Relaxed structures: NbGe2

One point defect at a time was put into NbGe2: Ge vacancy; Nb-on-Ge antisite; Ge-on-Nb antisite. The perfect cell has 27 atoms. Its lattice was held, and the atoms relaxed.

NbGe2 (P3212), relaxed in PBE (GPAW):
{"group": "P3_212", "cell": {"a": 5.0, "c": 6.815}, "sites": [["Ge", "3b", 0.1642, 0.3283, "5/6"], ["Ge", "3b", 0.3289, 0.1645, 0.5], ["Nb", "3b", 0.0005, 0.5003, 0.5]]}

NbGe2 (P3212), relaxed in LDA (VASP):
{"group": "P3_212", "cell": {"a": 4.933, "c": 6.74}, "sites": [["Ge", "3a", 0.164, 0.328, "1/3"], ["Ge", "3a", 0.3285, 0.1642, 0], ["Nb", "3a", 0.0003, 0.5002, 0]]}

NbGe2 (P3212), relaxed in PBEsol (CP2K):
{"group": "P3_212", "cell": {"a": 4.997, "c": 6.816}, "sites": [["Ge", "3a", 0.1645, 0.3289, "1/3"], ["Ge", "3a", 0.3296, 0.1648, 0], ["Nb", "3a", 0.0006, 0.5003, 0]]}

A neutral Ge vacancy in NbGe2 (P3212), 27-atom cell, relaxed in PBE (GPAW):
{"group": "C2", "cell": {"a": 14.519, "b": 8.66, "c": 8.453, "beta": 123.59}, "sites": [["Ge", "2b", 0, 0.6546, 0.5], ["Ge", "4c", 0.0276, 0.4115, 0.2434], ["Ge", "4c", 0.0291, 0.0872, 0.2296], ["Ge", "4c", 0.1349, 0.9205, 0.1047], ["Ge", "4c", 0.1353, 0.5777, 0.1124], ["Ge", "4c", 0.1589, 0.1761, 0.8156], ["Ge", "4c", 0.1677, 0.8356, 0.8355], ["Ge", "4c", 0.192, 0.5769, 0.5558], ["Ge", "4c", 0.1971, 0.9183, 0.5629], ["Nb", "2b", 0, 0.9873, 0.5], ["Nb", "4c", 0.0299, 0.7535, 0.2266], ["Nb", "4c", 0.137, 0.2496, 0.1086], ["Nb", "4c", 0.1713, 0.5044, 0.8435], ["Nb", "4c", 0.2014, 0.2497, 0.5576]]}

A neutral Ge vacancy in NbGe2 (P3212), 27-atom cell, relaxed in PBEsol (CP2K):
{"group": "C2", "cell": {"a": 14.519, "b": 8.656, "c": 8.452, "beta": 123.62}, "sites": [["Ge", "2b", 0, 0.6529, 0.5], ["Ge", "4c", 0.0275, 0.4114, 0.2443], ["Ge", "4c", 0.0294, 0.0874, 0.2303], ["Ge", "4c", 0.1348, 0.9205, 0.1044], ["Ge", "4c", 0.135, 0.5779, 0.1116], ["Ge", "4c", 0.1584, 0.1768, 0.8146], ["Ge", "4c", 0.1677, 0.8349, 0.8356], ["Ge", "4c", 0.1925, 0.5772, 0.5566], ["Ge", "4c", 0.197, 0.918, 0.5629], ["Nb", "2b", 0, 0.987, 0.5], ["Nb", "4c", 0.0302, 0.7539, 0.2273], ["Nb", "4c", 0.1368, 0.2498, 0.1082], ["Nb", "4c", 0.1714, 0.5041, 0.8433], ["Nb", "4c", 0.2015, 0.2501, 0.558]]}

A neutral Nb-on-Ge antisite in NbGe2 (P3212), 27-atom cell, relaxed in PBE (GPAW):
27
Lattice="4.9999 0 6.8155 -2.5 4.33 6.8155 -2.5 -4.33 6.8155" pbc="T T T"
Ge -0.004 -1.41 3.398
Nb -1.239 -2.173 5.657
Ge 1.215 -0.696 5.664
Ge -1.225 0.719 5.701
Nb 1.284 -2.179 7.856
Ge -1.225 -0.733 7.941
Ge -1.253 -3.573 7.952
Ge 3.762 -0.708 7.953
Ge 1.221 0.674 8.009
Nb -1.249 2.174 7.957
Ge -2.459 -2.867 10.234
Ge 2.459 -2.867 10.213
Nb 0 -1.506 10.223
Nb -2.513 0.003 10.174
Ge 0 1.412 10.223
Nb 0 4.31 10.223
Nb 2.513 0.003 10.272
Ge -1.221 0.674 12.438
Ge 1.253 -3.573 12.495
Ge -3.762 -0.708 12.494
Ge 1.225 -0.733 12.506
Nb 1.249 2.174 12.49
Nb -1.284 -2.179 12.591
Ge 1.225 0.719 14.746
Nb 1.239 -2.173 14.789
Ge -1.215 -0.696 14.782
Ge 0.004 -1.41 17.048

A neutral Nb-on-Ge antisite in NbGe2 (P3212), 27-atom cell, relaxed in PBEsol (CP2K):
27
Lattice="4.9973 0 6.8158 -2.4987 4.3278 6.8158 -2.4987 -4.3278 6.8158" pbc="T T T"
Ge -0.001 -1.414 3.399
Nb -1.238 -2.168 5.659
Ge 1.218 -0.696 5.665
Ge -1.231 0.72 5.7
Nb 1.282 -2.173 7.865
Ge -1.222 -0.731 7.945
Ge -1.252 -3.568 7.951
Ge 3.758 -0.708 7.954
Ge 1.225 0.684 8.005
Nb -1.245 2.175 7.957
Ge -2.466 -2.866 10.234
Ge 2.466 -2.866 10.213
Nb 0 -1.529 10.224
Nb -2.505 -0.003 10.178
Ge 0 1.4 10.224
Nb 0 4.313 10.224
Nb 2.505 -0.003 10.27
Ge -1.225 0.684 12.442
Ge 1.252 -3.568 12.496
Ge -3.758 -0.708 12.493
Ge 1.222 -0.731 12.502
Nb 1.245 2.175 12.49
Nb -1.282 -2.173 12.582
Ge 1.231 0.72 14.747
Nb 1.238 -2.168 14.789
Ge -1.218 -0.696 14.782
Ge 0.001 -1.414 17.048

A neutral Ge-on-Nb antisite in NbGe2 (P3212), 27-atom cell, relaxed in PBE (GPAW):
27
Lattice="4.9999 0 6.8155 -2.5 4.33 6.8155 -2.5 -4.33 6.8155" pbc="T T T"
Ge 0.019 -1.394 3.418
Nb -1.23 -2.144 5.652
Ge 1.262 -0.708 5.677
Ge -1.212 0.719 5.674
Ge -1.242 -3.606 7.929
Nb 1.267 -2.181 7.946
Ge 3.754 -0.822 7.966
Ge -1.248 -0.72 7.951
Ge 1.063 0.614 7.951
Nb -1.255 2.188 7.957
Nb -0.002 -4.313 10.217
Ge 2.53 -2.858 10.208
Ge 0.016 -1.409 10.228
Nb 2.521 0.081 10.187
Ge 0.018 1.447 10.226
Ge -2.483 -2.816 10.269
Nb -2.471 0.007 10.251
Ge 1.315 -3.631 12.445
Ge 1.32 -0.743 12.449
Nb -1.169 -2.187 12.531
Ge -3.71 -0.71 12.51
Ge -1.197 0.713 12.485
Nb 1.263 2.155 12.502
Ge 0.94 -2.344 14.767
Ge -1.335 -0.668 14.752
Ge 1.256 0.727 14.79
Ge 0.012 -1.376 17.089

A neutral Ge-on-Nb antisite in NbGe2 (P3212), 27-atom cell, relaxed in LDA (VASP):
27
Lattice="4.9329 0 6.7397 -2.4664 4.272 6.7397 -2.4664 -4.272 6.7397" pbc="T T T"
Ge 0.018 -1.374 3.38
Nb -1.213 -2.116 5.591
Ge 1.244 -0.698 5.613
Ge -1.195 0.71 5.61
Ge -1.229 -3.555 7.842
Nb 1.25 -2.153 7.858
Ge 3.704 -0.81 7.877
Ge -1.232 -0.711 7.863
Ge 1.047 0.605 7.863
Nb -1.239 2.159 7.868
Nb -0.001 -4.254 10.103
Ge 2.497 -2.822 10.095
Ge 0.017 -1.39 10.116
Nb -2.438 0.008 10.135
Nb 2.488 0.079 10.074
Ge 0.017 1.427 10.113
Ge -2.45 -2.777 10.15
Ge 1.297 -3.581 12.31
Ge 1.303 -0.733 12.316
Ge -1.181 0.702 12.346
Nb -1.154 -2.157 12.392
Ge -3.662 -0.698 12.37
Nb 1.248 2.126 12.363
Ge 0.923 -2.315 14.603
Ge -1.316 -0.659 14.589
Ge 1.24 0.713 14.624
Ge 0.014 -1.358 16.896

A neutral Ge-on-Nb antisite in NbGe2 (P3212), 27-atom cell, relaxed in PBEsol (CP2K):
27
Lattice="4.9973 0 6.8158 -2.4987 4.3278 6.8158 -2.4987 -4.3278 6.8158" pbc="T T T"
Ge 0.018 -1.397 3.419
Nb -1.23 -2.144 5.652
Ge 1.263 -0.709 5.678
Ge -1.216 0.719 5.675
Ge -1.242 -3.605 7.927
Nb 1.265 -2.181 7.947
Ge 3.75 -0.818 7.967
Ge -1.247 -0.72 7.952
Ge 1.073 0.619 7.952
Nb -1.256 2.186 7.957
Nb -0.005 -4.312 10.213
Ge 2.525 -2.856 10.21
Ge 0.015 -1.412 10.228
Nb 2.518 0.078 10.19
Ge 0.017 1.449 10.225
Ge -2.482 -2.817 10.272
Nb -2.472 0.007 10.251
Ge 1.306 -3.631 12.444
Ge 1.317 -0.741 12.447
Nb -1.172 -2.186 12.529
Ge -3.71 -0.713 12.509
Ge -1.201 0.714 12.485
Nb 1.261 2.152 12.506
Ge 0.975 -2.322 14.768
Ge -1.332 -0.672 14.752
Ge 1.254 0.727 14.792
Ge 0.007 -1.382 17.091
